HfSn5O6 (P-6)

HfSn5O6 was modelled from HfTi5O6 (P-6; itself made from TiO by substitution) by replacing Ti by Sn.

How was it computed?
Structure relaxed by PBEsol in the program VASP. Relaxed separately: the machine-learned potential PET-OMat-S.

Computing times, on virtual CPUs of a shared server
Method | k-points | One run
PBEsol (VASP) | 7×7×5 | 4 min on 1 CPU
LAK (VASP) | 7×7×5 | 2.4 min on 4 CPUs
PET-OMat-S | n/a | under 1 s on 1 CPU
One run is the wall time to compute the 12-atom cell from scratch, at fixed geometry with those k-points, plus any analysis of its bands, orbitals and charges, which differs between methods.

A machine-learned potential finds that this structure, once disturbed, distorts and gains at least 156 meV per atom. The density of states is a broadened average over interpolated bands, and can be 20% or more from the value at the Fermi level itself.

Where are the atoms?
data_HfSn5O6
_symmetry_space_group_name_H-M 'P-6'
_symmetry_Int_Tables_number 174
_cell_length_a 5.546
_cell_length_b 5.546
_cell_length_c 7.142
_cell_angle_alpha 90
_cell_angle_beta 90
_cell_angle_gamma 120
loop_
_atom_site_label
_atom_site_fract_x
_atom_site_fract_y
_atom_site_fract_z
O1 0.4513 0.0016 0.1821
Sn1 0.3333 0.6667 0
Sn2 0 0 0.2701
Sn3 0.6667 0.3333 0.5
Sn4 0.3333 0.6667 0.5
Hf1 0.6667 0.3333 0

What is known of its stability?
At 0 K, PET-OMat-S finds it unstable, with imaginary vibration at the zone centre (down to 56i cm⁻¹).

What does the calculation predict?
Property | PBEsol | PET-OMat-S
Formation energy (eV/atom) | −1.467 | n/a
Volume per atom (Å³) | 15.85 | 16.70
Density of states within 0.4 eV of E_F (states/eV per atom) | 0.18 | n/a

It has no band gap in PBEsol, and the states at the Fermi level are mainly Sn p and O p.